Mg3Sc3Tl2 (Amm2)

Mg3Sc3Tl2 was built from Mg3Hf3Tl2 (Amm2; itself made from Sc3In by substitution) by replacing Hf by Sc.

VASP relaxed the cell in LDA, with PBE PAW potentials (Mg, Sc_sv, Tl_d), a 450 eV cutoff, Gaussian smearing of 0.1 eV. A copy was also relaxed with the machine-learned potential MACE-MPA-0.

Computing times, on virtual CPUs of a shared server
Method | k-points | One run
LDA (VASP) | 7×7×7 | 3.7 min on 1 CPU
MACE-MPA-0 | n/a | under 1 s on 1 CPU
One run is the wall time to compute the 8-atom cell from scratch, at fixed geometry with those k-points, plus any analysis of its bands, orbitals and charges, which differs between methods.

The density of states is a broadened average over interpolated bands, and can be 20% or more from the value at the Fermi level itself.

The crystal is orthorhombic, Amm2 (No. 38), with a = 4.945 Å, b = 6.382 Å, c = 10.750 Å. Its sites are Mg 4e (1/2, 0.253, 0.4140), 2a (0, 0, 0.8393); Sc 2b (1/2, 0, 0.1638), 4d (0, 0.252, 0.0879); Tl 2b (1/2, 0, 0.6590), 2a (0, 0, 0.3341).

Property | Method and value
Formation energy (eV/atom) | LDA gives −0.205, MACE-MPA-0 gives −0.113
Volume per atom (Å³) | LDA gives 21.20, MACE-MPA-0 gives 23.31
Bulk modulus (GPa) | MACE-MPA-0 gives 45
Density of states at E_F (states/eV per atom) | LDA gives 0.77

It has no band gap in LDA, and the states at the Fermi level are mainly Sc d.

At 0 K, MACE-MPA-0 finds no imaginary vibration in a supercell of 64 atoms.